Relaxed structures: WSeTe

In a sheet of WSeTe, a fraction x of the W atoms was replaced by Mo. Every composition used one cell of 9 atoms with 3 of these sites, and the atoms and the in-plane lattice relaxed.

A sheet of WSeTe, relaxed in PW91 (VASP):
9
Lattice="5.1638 -2.9813 0 0 5.9626 0 0 0 16.5326" pbc="T T F"
Te 1.721 -0.994 6.52
Te 0 1.988 6.52
Te 3.443 1.988 6.52
W 3.443 -1.988 8.391
W 1.721 0.994 8.391
W 0 3.975 8.391
Se 1.721 -0.994 10.014
Se 0 1.988 10.014
Se 3.443 1.988 10.014

A sheet of WSeTe, relaxed in PBE (CP2K):
9
Lattice="5.1859 -2.9941 0 0 5.9881 0 0 0 16.5326" pbc="T T F"
Te 1.729 -0.998 6.515
Te 0 1.996 6.515
Te 3.457 1.996 6.515
W 3.457 -1.996 8.395
W 1.729 0.998 8.395
W 0 3.992 8.395
Se 1.729 -0.998 10.015
Se 0 1.996 10.015
Se 3.457 1.996 10.015

A sheet of MoW2Se3Te3, relaxed in PBEsol (our DFT code):
9
Lattice="5.0725 -2.9286 0 0 5.8573 0 0 0 16.483" pbc="T T F"
Te 0 1.957 6.501
Te 3.385 1.95 6.501
Te 1.687 4.879 6.501
W 3.382 -1.952 8.37
W 1.691 0.976 8.37
Mo 0 3.905 8.359
Se 1.69 -0.976 9.981
Se 0 1.953 9.981
Se 3.382 1.952 9.981

A sheet of MoW2Se3Te3, relaxed in PW91 (VASP):
9
Lattice="5.1665 -2.9829 0 0 5.9657 0 0 0 16.483" pbc="T T F"
Te 0 1.991 6.497
Te 3.447 1.987 6.497
Te 1.72 4.97 6.497
W 3.444 -1.989 8.37
W 1.722 0.994 8.37
Mo 0 3.977 8.359
Se 1.724 -0.993 9.985
Se 0 1.986 9.985
Se 3.442 1.99 9.985

A sheet of MoW2Se3Te3, relaxed in r2SCAN (our DFT code):
9
Lattice="5.156 -2.9768 0 0 5.9536 0 0 0 16.483" pbc="T T F"
Te 0 1.986 6.516
Te 3.439 1.984 6.516
Te 1.717 4.961 6.516
W 3.437 -1.985 8.369
W 1.719 0.992 8.369
Mo 0 3.969 8.357
Se 1.723 -0.99 9.968
Se 0 1.98 9.968
Se 3.433 1.987 9.968

A sheet of MoW2Se3Te3, relaxed in PBE (CP2K):
9
Lattice="5.1906 -2.9968 0 0 5.9936 0 0 0 16.483" pbc="T T F"
Te 1.73 -0.999 6.493
Te 0 1.998 6.493
Te 3.461 1.998 6.493
W 3.46 -1.998 8.375
W 1.73 0.999 8.375
Mo 0 3.996 8.361
Se 1.736 -0.996 9.986
Se 0 1.991 9.986
Se 3.455 2.001 9.986

A sheet of Mo2WSe3Te3, relaxed in PBEsol (our DFT code):
9
Lattice="5.0715 -2.9281 0 0 5.8561 0 0 0 16.4786" pbc="T T F"
Te 1.687 -0.974 6.502
Te 3.381 1.948 6.502
Te 0.003 1.954 6.502
W 3.381 -1.952 8.373
Mo 1.691 0.976 8.36
Mo 0 3.904 8.36
Se 1.69 -0.976 9.976
Se 0.001 1.952 9.976
Se 3.381 1.951 9.976

A sheet of Mo2WSe3Te3, relaxed in PW91 (VASP):
9
Lattice="5.1671 -2.9832 0 0 5.9665 0 0 0 16.4786" pbc="T T F"
Te 1.721 -0.993 6.497
Te 0.002 1.99 6.497
Te 3.445 1.987 6.497
W 3.445 -1.989 8.373
Mo 1.722 0.994 8.36
Mo 0 3.978 8.36
Se 1.724 -0.996 9.981
Se 5.165 -0.996 9.981
Se 3.445 1.991 9.981

A sheet of Mo2WSe3Te3, relaxed in r2SCAN (our DFT code):
9
Lattice="5.1583 -2.9782 0 0 5.9563 0 0 0 16.4786" pbc="T T F"
Te 1.719 -0.992 6.516
Te 0.001 1.986 6.516
Te 3.439 1.985 6.516
W 3.439 -1.985 8.372
Mo 1.719 0.993 8.358
Mo 0 3.971 8.358
Se 1.723 -0.995 9.964
Se 5.154 -0.995 9.964
Se 3.439 1.99 9.964

A sheet of Mo2WSe3Te3, relaxed in PBE (CP2K):
9
Lattice="5.1926 -2.998 0 0 5.9959 0 0 0 16.4786" pbc="T T F"
Te 1.731 -0.999 6.493
Te 0 1.999 6.493
Te 3.462 1.999 6.493
W 3.462 -1.999 8.378
Mo 1.731 0.999 8.363
Mo 0 3.997 8.363
Se 1.736 -1.002 9.982
Se 5.187 -1.002 9.982
Se 3.462 2.005 9.982

A sheet of MoSeTe, relaxed in PW91 (VASP):
9
Lattice="5.1656 -2.9824 0 0 5.9647 0 0 0 16.4741" pbc="T T F"
Te 1.722 -0.994 6.496
Te 0 1.988 6.496
Te 3.444 1.988 6.496
Mo 3.444 -1.988 8.362
Mo 1.722 0.994 8.362
Mo 0 3.976 8.362
Se 1.722 -0.994 9.977
Se 0 1.988 9.977
Se 3.444 1.988 9.977

A sheet of MoSeTe, relaxed in PBE (CP2K):
9
Lattice="5.1916 -2.9974 0 0 5.9947 0 0 0 16.4741" pbc="T T F"
Te 1.731 -0.999 6.491
Te 0 1.998 6.491
Te 3.461 1.998 6.491
Mo 3.461 -1.998 8.365
Mo 1.731 0.999 8.365
Mo 0 3.996 8.365
Se 1.731 -0.999 9.979
Se 0 1.998 9.979
Se 3.461 1.998 9.979
